Relaxed structures from a DFT study of interstitial K in Ge (Fd-3m)

They can include metastable forms and reference structures, such as a clean host or a free molecule. Learned potentials proposed many of the starting structures, and made any amorphous part.

A periodic cell (Ge54K, charge +1), relaxed in r2SCAN:
55
Lattice="8.5147 -8.5147 0 8.5147 0 8.5147 0 -8.5147 8.5147" pbc="T T T"
Ge 7.783 -6.394 2.141
Ge 4.955 -3.562 2.134
Ge 2.124 -0.73 2.141
Ge 9.234 -10.643 3.586
Ge 6.383 -7.799 3.584
Ge 3.537 -4.978 3.559
Ge 7.793 -9.236 4.985
Ge 4.953 -6.39 4.972
Ge 10.627 -6.403 4.982
Ge 2.126 -3.563 4.972
Ge 7.785 -3.561 4.968
Ge 4.956 -0.729 4.967
Ge 9.211 -13.477 6.399
Ge 6.384 -10.646 6.429
Ge 12.042 -10.643 6.382
Ge 3.553 -7.821 6.397
Ge 9.212 -7.818 6.415
Ge 6.385 -4.989 6.383
Ge 2.04 -6.477 7.739
Ge 4.956 -3.558 7.725
Ge 7.866 -0.648 7.736
Ge 7.788 -12.08 7.819
Ge 4.951 -9.241 7.819
Ge 10.633 -9.24 7.822
Ge 7.791 -6.396 7.822
Ge 13.467 -6.397 7.824
Ge 10.635 -3.563 7.823
Ge 11.926 -13.617 9.114
Ge 15.014 -10.53 9.117
Ge 6.372 -13.495 9.242
Ge 3.537 -10.659 9.242
Ge 9.188 -10.647 9.233
Ge 6.385 -7.842 9.233
Ge 12.042 -7.801 9.24
Ge 9.229 -4.985 9.241
Ge 9.21 -16.335 9.271
Ge 4.946 -6.491 10.649
Ge 10.535 -12.086 10.651
K 13.466 -12.079 10.651
Ge 7.788 -9.244 10.655
Ge 13.477 -9.157 10.659
Ge 10.634 -6.395 10.654
Ge 7.877 -3.547 10.659
Ge 12.039 -16.351 12.096
Ge 9.19 -13.509 12.096
Ge 6.371 -10.659 12.075
Ge 9.211 -7.819 12.062
Ge 14.998 -13.606 12.193
Ge 11.936 -10.553 12.196
Ge 13.467 -12.08 13.588
Ge 10.562 -9.178 13.554
Ge 7.855 -6.467 13.554
Ge 14.864 -16.332 14.916
Ge 12.036 -13.511 14.943
Ge 9.211 -10.682 14.917

A periodic cell (Ge128K, charge +1), relaxed in r2SCAN:
129
Lattice="11.353 -11.353 0 11.353 0 11.353 0 -11.353 11.353" pbc="T T T"
Ge 10.639 -9.22 2.135
Ge 7.805 -6.387 2.135
Ge 4.973 -3.551 2.134
Ge 2.131 -0.707 2.12
Ge 3.552 -4.965 3.55
Ge 12.088 -13.456 3.557
Ge 9.224 -10.638 3.551
Ge 6.387 -7.803 3.553
Ge 10.649 -12.051 4.97
Ge 7.806 -9.222 4.971
Ge 13.471 -9.228 4.97
Ge 4.969 -6.385 4.97
Ge 10.641 -6.387 4.97
Ge 7.805 -3.551 4.97
Ge 2.142 -3.542 4.97
Ge 4.964 -0.72 4.97
Ge 12.093 -16.301 6.404
Ge 9.241 -13.451 6.404
Ge 14.899 -13.477 6.392
Ge 6.387 -10.639 6.387
Ge 12.063 -10.643 6.392
Ge 3.55 -7.802 6.386
Ge 9.224 -7.804 6.388
Ge 6.385 -4.965 6.388
Ge 10.646 -14.899 7.812
Ge 13.481 -12.062 7.812
Ge 7.808 -12.05 7.811
Ge 4.972 -9.218 7.803
Ge 10.643 -9.223 7.807
Ge 16.316 -9.229 7.812
Ge 2.142 -6.384 7.812
Ge 7.807 -6.384 7.804
Ge 13.47 -6.388 7.811
Ge 4.968 -3.547 7.807
Ge 10.643 -3.55 7.803
Ge 7.804 -0.722 7.81
Ge 12.086 -19.145 9.249
Ge 14.9 -16.312 9.228
Ge 6.399 -13.457 9.248
Ge 12.063 -13.48 9.229
Ge 17.733 -13.478 9.228
Ge 3.554 -10.637 9.219
Ge 9.229 -10.643 9.228
Ge 14.897 -10.644 9.232
Ge 6.387 -7.801 9.221
Ge 12.064 -7.81 9.228
Ge 9.225 -4.965 9.219
Ge 9.239 -16.304 9.257
Ge 13.482 -14.899 10.649
Ge 4.961 -12.062 10.643
Ge 10.646 -12.063 10.648
Ge 2.13 -9.232 10.643
Ge 7.807 -9.226 10.633
Ge 4.965 -6.384 10.633
Ge 10.648 -6.386 10.632
Ge 7.806 -3.543 10.631
Ge 13.485 -3.54 10.644
Ge 10.651 -0.708 10.645
Ge 10.647 -17.739 10.658
Ge 7.806 -14.898 10.658
Ge 16.317 -12.063 10.651
Ge 13.481 -9.226 10.651
Ge 19.157 -9.226 10.656
Ge 16.319 -6.388 10.655
Ge 14.876 -19.143 12.038
Ge 17.723 -16.301 12.034
Ge 20.563 -13.455 12.039
Ge 6.399 -10.667 12.039
Ge 9.242 -7.819 12.034
Ge 12.088 -4.979 12.039
Ge 12.057 -21.988 12.068
Ge 9.222 -19.156 12.067
Ge 6.387 -16.322 12.066
Ge 12.062 -16.316 12.064
Ge 3.555 -13.486 12.068
Ge 9.227 -13.48 12.063
Ge 14.897 -13.479 12.067
Ge 12.062 -10.644 12.066
Ge 17.735 -10.641 12.063
Ge 14.902 -7.807 12.063
Ge 4.874 -9.317 13.388
Ge 7.804 -6.386 13.38
Ge 10.736 -3.455 13.389
Ge 13.469 -17.739 13.481
Ge 10.64 -14.904 13.485
Ge 16.319 -14.898 13.484
Ge 7.805 -12.076 13.481
Ge 13.481 -12.062 13.487
Ge 19.158 -12.048 13.481
Ge 10.646 -9.225 13.485
Ge 16.323 -9.222 13.488
Ge 13.496 -6.387 13.481
Ge 17.609 -19.287 14.773
Ge 20.706 -16.191 14.773
Ge 14.877 -22.019 14.913
Ge 12.058 -19.158 14.904
Ge 9.223 -16.321 14.904
Ge 14.869 -16.303 14.886
Ge 6.386 -13.485 14.904
Ge 12.06 -13.482 14.898
Ge 17.727 -13.452 14.887
Ge 9.239 -10.673 14.886
Ge 14.901 -10.643 14.9
Ge 12.09 -7.816 14.889
Ge 16.218 -17.739 16.32
K 19.159 -17.74 16.318
Ge 13.468 -14.898 16.321
Ge 19.161 -14.801 16.324
Ge 10.646 -12.076 16.321
Ge 16.319 -12.051 16.321
Ge 7.806 -9.325 16.321
Ge 13.494 -9.226 16.32
Ge 10.743 -6.383 16.327
Ge 12.059 -16.321 17.74
Ge 9.222 -13.485 17.74
Ge 14.876 -13.458 17.726
Ge 12.086 -10.667 17.725
Ge 17.723 -22.023 17.756
Ge 14.872 -19.174 17.756
Ge 20.706 -19.289 17.871
Ge 17.61 -16.193 17.869
Ge 13.482 -12.062 19.166
Ge 19.162 -17.738 19.258
Ge 16.227 -14.807 19.252
Ge 10.739 -9.32 19.255
Ge 20.563 -22.019 20.602
Ge 17.725 -19.172 20.603
Ge 14.878 -16.333 20.601
Ge 12.058 -13.485 20.574

A periodic cell (Ge54K, charge +1), relaxed in HSE06:
55
Lattice="8.5147 -8.5147 0 8.5147 0 8.5147 0 -8.5147 8.5147" pbc="T T T"
Ge 7.781 -6.395 2.144
Ge 4.954 -3.562 2.134
Ge 2.123 -0.733 2.143
Ge 9.228 -10.643 3.585
Ge 6.386 -7.804 3.586
Ge 3.54 -4.975 3.563
Ge 7.797 -9.233 4.987
Ge 4.956 -6.391 4.966
Ge 10.626 -6.405 4.985
Ge 2.125 -3.559 4.966
Ge 7.78 -3.565 4.967
Ge 4.951 -0.734 4.966
Ge 9.209 -13.466 6.4
Ge 6.386 -10.645 6.423
Ge 12.039 -10.648 6.386
Ge 3.564 -7.822 6.4
Ge 9.211 -7.818 6.419
Ge 6.381 -4.993 6.385
Ge 2.037 -6.479 7.73
Ge 4.956 -3.559 7.729
Ge 7.872 -0.643 7.733
Ge 7.783 -12.075 7.824
Ge 4.956 -9.247 7.823
Ge 10.633 -9.241 7.82
Ge 7.789 -6.396 7.82
Ge 13.466 -6.396 7.825
Ge 10.636 -3.563 7.826
Ge 11.924 -13.62 9.112
Ge 15.015 -10.529 9.12
Ge 6.371 -13.495 9.245
Ge 3.537 -10.658 9.245
Ge 9.194 -10.649 9.236
Ge 6.381 -7.836 9.235
Ge 12.036 -7.8 9.237
Ge 9.232 -4.994 9.238
Ge 9.213 -16.332 9.275
K 13.468 -12.077 10.649
Ge 7.783 -9.247 10.648
Ge 10.543 -12.091 10.654
Ge 13.475 -9.151 10.655
Ge 4.942 -6.485 10.654
Ge 10.64 -6.391 10.657
Ge 7.882 -3.553 10.653
Ge 12.035 -16.351 12.098
Ge 9.192 -13.512 12.099
Ge 6.369 -10.661 12.075
Ge 9.21 -7.821 12.054
Ge 14.998 -13.603 12.193
Ge 11.938 -10.551 12.194
Ge 13.465 -12.08 13.585
Ge 10.563 -9.169 13.556
Ge 7.862 -6.468 13.556
Ge 14.86 -16.332 14.914
Ge 12.033 -13.512 14.943
Ge 9.213 -10.686 14.914

A periodic cell (Ge54K, net moment 1 μB), relaxed in HSE06:
55
Lattice="8.5147 -8.5147 0 8.5147 0 8.5147 0 -8.5147 8.5147" pbc="T T T"
Ge 7.785 -6.396 2.143
Ge 4.952 -3.561 2.14
Ge 2.119 -0.728 2.143
Ge 9.225 -10.648 3.585
Ge 6.379 -7.806 3.584
Ge 3.533 -4.981 3.57
Ge 7.786 -9.243 4.989
Ge 4.956 -6.392 4.972
Ge 10.627 -6.404 4.988
Ge 2.123 -3.558 4.973
Ge 7.793 -3.561 4.965
Ge 4.956 -0.723 4.966
Ge 9.206 -13.476 6.402
Ge 6.37 -10.66 6.428
Ge 12.04 -10.644 6.381
Ge 3.553 -7.824 6.4
Ge 9.206 -7.825 6.416
Ge 6.387 -4.992 6.38
Ge 2.044 -6.471 7.74
Ge 4.972 -3.546 7.719
Ge 7.884 -0.631 7.705
Ge 7.781 -12.081 7.827
Ge 4.948 -9.247 7.826
Ge 10.632 -9.24 7.824
Ge 7.792 -6.399 7.823
Ge 13.461 -6.392 7.819
Ge 10.638 -3.57 7.818
Ge 11.937 -13.608 9.111
Ge 15.03 -10.515 9.115
Ge 3.527 -10.664 9.249
Ge 9.186 -10.654 9.239
Ge 6.378 -7.845 9.238
Ge 12.034 -7.797 9.243
Ge 9.235 -4.996 9.243
Ge 9.207 -16.336 9.267
Ge 6.364 -13.502 9.251
K 13.484 -12.06 10.644
Ge 13.473 -9.143 10.642
Ge 7.889 -3.556 10.641
Ge 10.547 -12.087 10.653
Ge 7.79 -9.241 10.659
Ge 4.948 -6.481 10.654
Ge 10.637 -6.394 10.655
Ge 12.034 -16.353 12.096
Ge 9.191 -13.514 12.095
Ge 6.369 -10.662 12.08
Ge 9.213 -7.818 12.07
Ge 15 -13.605 12.194
Ge 11.935 -10.549 12.193
Ge 13.458 -12.088 13.569
Ge 10.563 -9.176 13.551
Ge 7.854 -6.466 13.552
Ge 14.857 -16.329 14.922
Ge 9.216 -10.688 14.921
Ge 12.032 -13.515 14.953

A periodic cell (Ge54K, charge +1), relaxed in DD-RSH-CAM:
55
Lattice="8.5147 -8.5147 0 8.5147 0 8.5147 0 -8.5147 8.5147" pbc="T T T"
Ge 7.78 -6.393 2.145
Ge 4.954 -3.562 2.133
Ge 2.124 -0.734 2.145
Ge 9.226 -10.643 3.586
Ge 6.386 -7.806 3.586
Ge 3.541 -4.975 3.562
Ge 7.798 -9.233 4.987
Ge 4.957 -6.39 4.965
Ge 10.625 -6.405 4.985
Ge 2.126 -3.558 4.965
Ge 7.779 -3.566 4.966
Ge 4.95 -0.735 4.965
Ge 9.209 -13.462 6.4
Ge 6.385 -10.645 6.421
Ge 12.039 -10.648 6.387
Ge 3.568 -7.822 6.4
Ge 9.211 -7.818 6.42
Ge 6.381 -4.993 6.387
Ge 2.032 -6.483 7.727
Ge 4.956 -3.559 7.733
Ge 7.876 -0.639 7.729
Ge 7.783 -12.073 7.824
Ge 4.958 -9.247 7.824
Ge 10.633 -9.241 7.82
Ge 7.789 -6.396 7.821
Ge 13.465 -6.395 7.826
Ge 10.636 -3.565 7.827
Ge 11.923 -13.622 9.109
Ge 15.017 -10.527 9.117
Ge 6.371 -13.494 9.245
Ge 3.537 -10.658 9.245
Ge 9.196 -10.65 9.237
Ge 6.381 -7.834 9.236
Ge 12.036 -7.802 9.239
Ge 9.229 -4.993 9.239
Ge 9.213 -16.333 9.28
K 13.468 -12.077 10.648
Ge 7.782 -9.247 10.648
Ge 10.548 -12.092 10.653
Ge 13.476 -9.156 10.655
Ge 4.942 -6.48 10.653
Ge 10.64 -6.39 10.655
Ge 7.877 -3.551 10.654
Ge 12.035 -16.349 12.098
Ge 9.194 -13.512 12.099
Ge 6.369 -10.661 12.074
Ge 9.21 -7.821 12.051
Ge 14.999 -13.604 12.194
Ge 11.937 -10.55 12.194
Ge 13.465 -12.08 13.58
Ge 10.56 -9.167 13.559
Ge 7.864 -6.471 13.559
Ge 14.856 -16.332 14.914
Ge 12.034 -13.512 14.941
Ge 9.213 -10.69 14.914

A periodic cell (Ge54K, net moment 1 μB), relaxed in DD-RSH-CAM:
55
Lattice="8.5147 -8.5147 0 8.5147 0 8.5147 0 -8.5147 8.5147" pbc="T T T"
Ge 7.782 -6.398 2.143
Ge 4.951 -3.563 2.136
Ge 2.118 -0.731 2.143
Ge 9.222 -10.644 3.588
Ge 6.382 -7.808 3.588
Ge 3.533 -4.981 3.569
Ge 7.786 -9.243 4.989
Ge 4.953 -6.394 4.969
Ge 10.627 -6.405 4.988
Ge 2.121 -3.56 4.969
Ge 7.79 -3.563 4.964
Ge 4.954 -0.726 4.963
Ge 9.205 -13.469 6.408
Ge 6.371 -10.657 6.429
Ge 12.041 -10.645 6.384
Ge 3.559 -7.826 6.407
Ge 9.207 -7.824 6.417
Ge 6.385 -4.991 6.385
Ge 2.039 -6.476 7.733
Ge 4.966 -3.55 7.729
Ge 7.88 -0.635 7.712
Ge 7.777 -12.077 7.823
Ge 4.952 -9.251 7.822
Ge 10.633 -9.241 7.818
Ge 7.791 -6.397 7.818
Ge 13.459 -6.392 7.817
Ge 10.639 -3.572 7.818
Ge 11.932 -13.613 9.119
Ge 15.029 -10.516 9.126
Ge 9.19 -10.65 9.235
Ge 6.381 -7.84 9.234
Ge 12.036 -7.799 9.241
Ge 9.233 -4.994 9.242
Ge 9.211 -16.333 9.277
Ge 6.368 -13.501 9.251
Ge 3.529 -10.66 9.251
Ge 10.547 -12.085 10.648
K 13.48 -12.065 10.646
Ge 7.789 -9.242 10.65
Ge 13.471 -9.15 10.643
Ge 4.95 -6.481 10.649
Ge 7.884 -3.557 10.643
Ge 10.635 -6.396 10.65
Ge 12.035 -16.346 12.096
Ge 9.198 -13.513 12.097
Ge 6.372 -10.659 12.078
Ge 9.212 -7.818 12.066
Ge 15.005 -13.609 12.198
Ge 11.933 -10.544 12.198
Ge 13.461 -12.085 13.557
Ge 10.56 -9.173 13.553
Ge 7.859 -6.469 13.554
Ge 14.857 -16.325 14.924
Ge 12.038 -13.509 14.948
Ge 9.22 -10.689 14.926
